Relaxed structures: Hf3N2O3

One point defect at a time was put into Hf3N2O3: N vacancy (3-fold site); N interstitial. The perfect cell has 32 atoms. Its lattice was held, and the atoms relaxed.

Hf3N2O3 (Cmc21), relaxed in HSE06:
{"group": "Cmc2_1", "cell": {"a": 3.941, "b": 10.628, "c": 10.712}, "sites": [["Hf", "4a", 0, 0.1362, 0.9995], ["Hf", "4a", 0, 0.1366, 0.6142], ["Hf", "4a", 0, 0.1842, 0.3043], ["N", "4a", 0, 0.0474, 0.1674], ["N", "4a", 0, 0.2934, 0.478], ["O", "4a", 0, 0.0438, 0.4367], ["O", "4a", 0, 0.2455, 0.7927], ["O", "4a", 0, 0.3083, 0.135]]}

A neutral N vacancy (3-fold site) in Hf3N2O3 (Cmc21), 32-atom cell, spin-polarized, relaxed in HSE06:
31
Lattice="-1.9704 5.3142 0 7.8814 0 0 -3.9407 0 -10.7117" pbc="T T T"
N 1.978 2.218 -10.469
N -1.979 2.262 -10.51
O -1.983 4.886 -10.083
O 1.976 4.862 -10.024
Hf -1.975 3.376 -8.628
Hf 1.974 3.367 -8.61
O -3.937 2.605 -8.472
O -0.003 2.624 -8.491
N -1.986 4.81 -7.153
N 1.988 4.802 -7.115
O -1.974 2.041 -6.81
O 1.975 2.026 -6.792
Hf 3.946 1.442 -6.569
Hf -0.004 1.452 -6.586
Hf 1.97 3.834 -5.321
Hf -1.968 3.861 -5.344
N -0.006 3.114 -5.132
N 3.948 3.071 -5.078
O 0 0.464 -4.685
O 3.943 0.417 -4.604
Hf 3.948 1.927 -3.258
Hf -0.003 1.958 -3.257
O 1.964 2.75 -3.15
O -1.963 2.714 -3.147
N -0.012 0.509 -1.798
O 3.949 3.176 -1.462
O -0.006 3.293 -1.466
Hf 1.972 3.863 -1.229
Hf 5.912 3.864 -1.228
Hf -0.005 1.459 -0.01
Hf 3.947 1.472 -0.016

A neutral N vacancy (3-fold site) in Hf3N2O3 (Cmc21), 32-atom cell, spin-polarized, relaxed in PBEsol:
31
Lattice="-1.9655 5.2954 0 7.862 0 0 -3.931 0 -10.6606" pbc="T T T"
Hf 0.009 1.476 -10.641
N -1.97 2.233 -10.467
N 1.971 2.204 -10.43
O -1.959 4.865 -10.024
O 1.961 4.85 -9.966
Hf -1.967 3.342 -8.587
Hf 1.969 3.344 -8.573
O 0.001 2.594 -8.455
O -3.927 2.586 -8.432
N -1.978 4.789 -7.129
N 1.975 4.786 -7.089
O -1.967 2.022 -6.775
O 1.97 2.011 -6.756
Hf -0.001 1.442 -6.545
Hf 3.936 1.439 -6.538
Hf -1.96 3.848 -5.324
Hf 1.96 3.826 -5.301
N -0.005 3.113 -5.11
N 3.936 3.076 -5.064
O 0 0.46 -4.654
O 3.947 0.422 -4.574
Hf 3.937 1.961 -3.267
Hf -0.006 1.966 -3.244
O -1.966 2.693 -3.128
O 1.964 2.716 -3.122
N -0.02 0.514 -1.799
O 3.941 3.179 -1.461
O -0.013 3.323 -1.48
Hf 1.964 3.821 -1.198
Hf 5.893 3.859 -1.209
Hf -0.01 1.461 -0.019

A neutral N vacancy (3-fold site) in Hf3N2O3 (Cmc21), 32-atom cell, spin-polarized, relaxed in r2SCAN:
31
Lattice="-1.9694 5.3109 0 7.8777 0 0 -3.9389 0 -10.7079" pbc="T T T"
N 1.977 2.21 -10.467
N -1.979 2.253 -10.508
O -1.985 4.883 -10.073
O 1.975 4.859 -10.017
Hf -1.974 3.368 -8.627
Hf 1.973 3.361 -8.609
O -3.936 2.601 -8.469
O -0.003 2.619 -8.488
N -1.985 4.805 -7.155
N 1.986 4.798 -7.117
O -1.973 2.032 -6.806
O 1.974 2.017 -6.788
Hf -0.004 1.447 -6.584
Hf 3.944 1.438 -6.568
Hf 1.968 3.833 -5.319
Hf -1.966 3.86 -5.342
N -0.006 3.119 -5.131
N 3.946 3.076 -5.078
O 0.001 0.464 -4.679
O 3.943 0.417 -4.598
Hf 3.945 1.936 -3.263
Hf -0.002 1.963 -3.258
O -1.962 2.709 -3.144
O 1.964 2.747 -3.148
N -0.013 0.51 -1.802
O 3.947 3.176 -1.461
O -0.007 3.304 -1.467
Hf 1.972 3.864 -1.224
Hf 5.908 3.866 -1.228
Hf -0.006 1.459 -0.01
Hf 3.946 1.473 -0.011

A neutral N interstitial in Hf3N2O3 (Cmc21), 32-atom cell, spin-polarized, relaxed in HSE06:
33
Lattice="-1.9704 5.3142 0 7.8814 0 0 -3.9407 0 -10.7117" pbc="T T T"
N -1.968 2.154 -10.509
N 1.97 2.154 -10.535
O -1.965 4.799 -10.073
O 1.968 4.792 -10.079
Hf -1.973 3.29 -8.677
O -3.963 2.462 -8.582
O 0.024 2.464 -8.555
Hf 1.972 3.291 -8.649
N -2.669 4.825 -7.289
N -1.297 4.813 -7.273
N 1.979 4.776 -7.203
O -1.992 2.123 -6.802
O 1.993 2.057 -6.811
Hf 0.002 1.438 -6.6
Hf 3.94 1.413 -6.631
Hf 1.979 3.827 -5.407
Hf -1.979 3.776 -5.305
N 0.013 3.052 -5.149
N 3.931 3.078 -5.125
O -0.006 0.401 -4.732
O 3.939 0.427 -4.723
Hf 0.013 1.9 -3.29
Hf 3.928 1.904 -3.297
O 1.968 2.631 -3.154
O -1.965 2.711 -3.248
N -0.011 0.46 -1.832
N 3.955 0.452 -1.831
O -0.003 3.233 -1.5
O 3.946 3.229 -1.495
Hf 1.973 3.815 -1.263
Hf 5.911 3.823 -1.258
Hf -0.008 1.4 -0.012
Hf 3.95 1.401 -0.023

A neutral N interstitial in Hf3N2O3 (Cmc21), 32-atom cell, spin-polarized, relaxed in PBEsol:
33
Lattice="-1.9655 5.2954 0 7.862 0 0 -3.931 0 -10.6606" pbc="T T T"
N -1.964 2.142 -10.467
N 1.965 2.143 -10.491
O -1.961 4.788 -10.011
O 1.963 4.779 -10.022
Hf -1.968 3.264 -8.636
Hf 1.967 3.263 -8.608
O -3.954 2.445 -8.546
O 0.024 2.441 -8.52
N -2.669 4.791 -7.244
N -1.285 4.782 -7.232
N 1.973 4.756 -7.177
O 1.988 2.036 -6.781
O -1.986 2.099 -6.771
Hf 0.001 1.427 -6.565
Hf 3.932 1.405 -6.595
Hf 1.973 3.811 -5.383
Hf -1.973 3.768 -5.283
N 0.014 3.048 -5.133
N 3.92 3.072 -5.11
O -0.006 0.402 -4.698
O 3.932 0.423 -4.692
Hf 0.012 1.91 -3.276
Hf 3.92 1.912 -3.283
O -1.962 2.711 -3.234
O 1.964 2.631 -3.141
N -0.012 0.463 -1.831
N 3.945 0.456 -1.829
O -0.003 3.236 -1.493
O 3.936 3.231 -1.487
Hf 1.967 3.805 -1.25
Hf 5.896 3.813 -1.246
Hf -0.007 1.399 -0.014
Hf 3.94 1.401 -0.024

A neutral N interstitial in Hf3N2O3 (Cmc21), 32-atom cell, spin-polarized, relaxed in r2SCAN:
33
Lattice="-1.9694 5.3109 0 7.8777 0 0 -3.9389 0 -10.7079" pbc="T T T"
N -1.967 2.147 -10.507
N 1.969 2.147 -10.533
O -1.964 4.797 -10.065
O 1.967 4.789 -10.072
Hf -1.972 3.283 -8.675
O -3.962 2.458 -8.581
O 0.025 2.457 -8.553
Hf 1.971 3.283 -8.647
N -2.676 4.817 -7.285
N -1.288 4.806 -7.271
N 1.978 4.772 -7.204
O 1.993 2.049 -6.807
O -1.991 2.114 -6.8
Hf 0.001 1.434 -6.598
Hf 3.939 1.408 -6.63
Hf 1.978 3.825 -5.404
Hf -1.977 3.778 -5.305
N 0.013 3.056 -5.15
N 3.929 3.084 -5.124
O -0.006 0.402 -4.726
O 3.938 0.427 -4.719
Hf 0.012 1.903 -3.29
Hf 3.927 1.908 -3.297
O 1.967 2.63 -3.154
O -1.965 2.71 -3.245
N -0.011 0.461 -1.835
N 3.952 0.454 -1.834
O -0.003 3.24 -1.498
O 3.944 3.235 -1.494
Hf 1.972 3.816 -1.263
Hf 5.908 3.824 -1.258
Hf -0.008 1.399 -0.011
Hf 3.948 1.4 -0.021
